Relaxed structures: SnGeSSe3

In SnGeSSe3, every Ge atom was replaced by Si or Zr. Each began in the structure of SnGeSSe3, and the atoms and the lattice relaxed within its symmetry.

SnSiSSe3 (P21/m), relaxed in rev-vdW-DF2 (VASP):
{"group": "P2_1/m", "cell": {"a": 6.108, "b": 3.641, "c": 12.572, "beta": 90.8}, "sites": [["S", "2e", 0.2265, 0.25, 0.7709], ["Se", "2e", 0.2319, 0.75, 0.5431], ["Se", "2e", 0.2508, 0.25, 0.3099], ["Se", "2e", 0.269, 0.75, 0.0414], ["Si", "2e", 0.0023, 0.75, 0.3795], ["Sn", "2e", 0.001, 0.25, 0.1328]]}

SnSiSSe3 (P21/m), relaxed in r2SCAN+D3(BJ) (VASP):
{"group": "P2_1/m", "cell": {"a": 6.187, "b": 3.613, "c": 12.473, "beta": 90.71}, "sites": [["S", "2e", 0.2166, 0.25, 0.7719], ["Se", "2e", 0.2245, 0.75, 0.5438], ["Se", "2e", 0.2471, 0.25, 0.3097], ["Se", "2e", 0.2621, 0.75, 0.0397], ["Si", "2e", 0.0047, 0.75, 0.3795], ["Sn", "2e", 0.0053, 0.25, 0.1326]]}

SnZrSSe3 (P21/m), relaxed in rev-vdW-DF2 (VASP):
{"group": "P2_1/m", "cell": {"a": 6.11, "b": 3.777, "c": 13.093, "beta": 91.1}, "sites": [["S", "2e", 0.2269, 0.75, 0.2148], ["Se", "2e", 0.2549, 0.25, 0.4532], ["Se", "2e", 0.2656, 0.25, 0.9618], ["Se", "2e", 0.2803, 0.75, 0.7074], ["Sn", "2e", 0.0027, 0.75, 0.8724], ["Zr", "2e", 0.0191, 0.25, 0.6236]]}

SnZrSSe3 (P21/m), relaxed in r2SCAN+D3(BJ) (VASP):
{"group": "P2_1/m", "cell": {"a": 6.166, "b": 3.77, "c": 13.061, "beta": 90.79}, "sites": [["S", "2e", 0.2222, 0.75, 0.2111], ["Se", "2e", 0.2508, 0.25, 0.4543], ["Se", "2e", 0.2581, 0.25, 0.9619], ["Se", "2e", 0.2713, 0.75, 0.7087], ["Sn", "2e", 0.0044, 0.75, 0.8734], ["Zr", "2e", 0.0136, 0.25, 0.6249]]}

SnSiSSe3 (P21/m), held on the lattice of SnGeSSe3, relaxed in HSE06+D3 (VASP):
{"group": "P2_1/m", "cell": {"a": 6.304, "b": 3.659, "c": 12.63, "beta": 90.31}, "sites": [["S", "2e", 0.2021, 0.25, 0.7704], ["Se", "2e", 0.2156, 0.75, 0.5438], ["Se", "2e", 0.2427, 0.25, 0.3103], ["Se", "2e", 0.2533, 0.75, 0.037], ["Si", "2e", 0.0081, 0.75, 0.3801], ["Sn", "2e", 0.0116, 0.25, 0.1335]]}

SnSiSSe3 (P21/m), held on the lattice of SnGeSSe3, relaxed in rev-vdW-DF2 (VASP):
{"group": "P2_1/m", "cell": {"a": 6.031, "b": 3.707, "c": 12.813, "beta": 90.22}, "sites": [["S", "2e", 0.2249, 0.25, 0.7693], ["Se", "2e", 0.2329, 0.75, 0.5419], ["Se", "2e", 0.2528, 0.25, 0.3096], ["Se", "2e", 0.2683, 0.75, 0.0403], ["Si", "2e", 0.0032, 0.75, 0.38], ["Sn", "2e", 0.0031, 0.25, 0.1338]]}

SnSiSSe3 (P21/m), held on the lattice of SnGeSSe3, relaxed in r2SCAN+D3(BJ) (VASP):
{"group": "P2_1/m", "cell": {"a": 6.143, "b": 3.671, "c": 12.687, "beta": 90.19}, "sites": [["S", "2e", 0.2142, 0.25, 0.7705], ["Se", "2e", 0.2244, 0.75, 0.5427], ["Se", "2e", 0.2478, 0.25, 0.3092], ["Se", "2e", 0.2603, 0.75, 0.0387], ["Si", "2e", 0.0055, 0.75, 0.3799], ["Sn", "2e", 0.007, 0.25, 0.1335]]}
